Computed properties of AlInNb2O8 (Cm)

AlInNb2O8 was built from AlNbO4 (C2/m) by replacing 50% of the Al by In in an ordered pattern.

How was it computed?
The geometry is from r2SCAN (VASP, 520 eV cutoff) under symmetry constraints. Single-point runs followed with the hybrid HSE06 (VASP).

Computing times, on virtual CPUs of a shared Intel Xeon server
Method | k-points | One run
r2SCAN (VASP) | 8×8×5 | 3.9 min on 8 CPUs
revTPSS (VASP) | 8×8×5 | 9 min on 4 CPUs
HSE06 (VASP) | 4×4×3 | 24 min on 16 CPUs
HSE12s (VASP) | 4×4×3 | 29 min on 16 CPUs
HSE06+BSE (VASP) | 6×6×4 | 27 min on 16 CPUs
One run is the wall time to compute the 12-atom cell from scratch, at fixed geometry with those k-points, plus any analysis of its bands, orbitals and charges, which differs between methods. The time of a method with +BSE in its name includes its semilocal bands and screening, but not the run whose gap it borrows.

The thermal expansion is from quasi-harmonic theory to first order, for the perfect crystal. Against 74 measured crystals, r2SCAN's mean coefficient was typically 10% off, and one time in ten 30% or more. PBEsol's was no worse, at 9% and 21%. The phonons were computed in supercells, with k-meshes of their own. The learned potential's expansion is only a rough guide: typically 10% off PBEsol's, and at times a third or more.

Where are the atoms?
{"space_group": "Cm (No. 8)", "abc_angstrom": [12.697, 3.84, 6.742], "angles": [90, 107.25, 90], "sites": [["O", "2a", 0.0464, 0, 0.3693], ["O", "2a", 0.9438, 0, 0.6491], ["O", "2a", 0.1322, 0, 0.9964], ["O", "2a", 0.8562, 0, 0.9798], ["O", "2a", 0.2632, 0, 0.6628], ["O", "2a", 0.756, 0, 0.3779], ["O", "2a", 0.3707, 0, 0.2881], ["O", "2a", 0.6407, 0, 0.6906], ["In", "2a", 0.1966, 0, 0.3135], ["Al", "2a", 0.8017, 0, 0.693], ["Nb", "2a", 0.0987, 0, 0.7197], ["Nb", "2a", 0.8938, 0, 0.2598]]}

What does the calculation predict?
Band gap (eV): r2SCAN gives 3.72, HSE06 gives 4.81
Formation energy (eV/atom): r2SCAN gives −2.783
Volume per atom (Å³): r2SCAN gives 13.08
Mean linear thermal expansion coefficient at 300 K (10⁻⁶/K): r2SCAN gives 2.78

In r2SCAN the gap is indirect; the valence edge is mainly O p; the conduction edge is mainly Nb d. Excitons were added by the Bethe-Salpeter equation (HSE06+BSE, in VASP), on PBEsol bands moved rigidly to the gap of HSE06. In tests, such excitons' binding energies lay up to 35% above those of published calculations. The ions are held still. In a polar crystal their screening weakens the real binding, at times severalfold if it is well under 1 eV. The equation's k-mesh and limited bands can put its refractive index 5% off, or 10% near the absorption edge. HSE06's gap is often 1 to 3 eV too narrow in a wide-gap crystal, and about 1 eV in a thin film, which puts the excitons too low by as much, and an index up to 15% too high. In HSE06+BSE, the lowest direct exciton's binding energy is 1.09 eV, the lowest bright exciton's energy is 4.54 eV and the mean refractive index at 589 nm is 2.13. The binding energy counts from the smallest direct gap, and that exciton is dark or weak.

What is known of its stability?
At 0 K, r2SCAN finds no imaginary vibration at the zone centre. Its r2SCAN energy of mixing from AlNbO4 and InNbO4 in the C2/m structure is +51 meV/atom.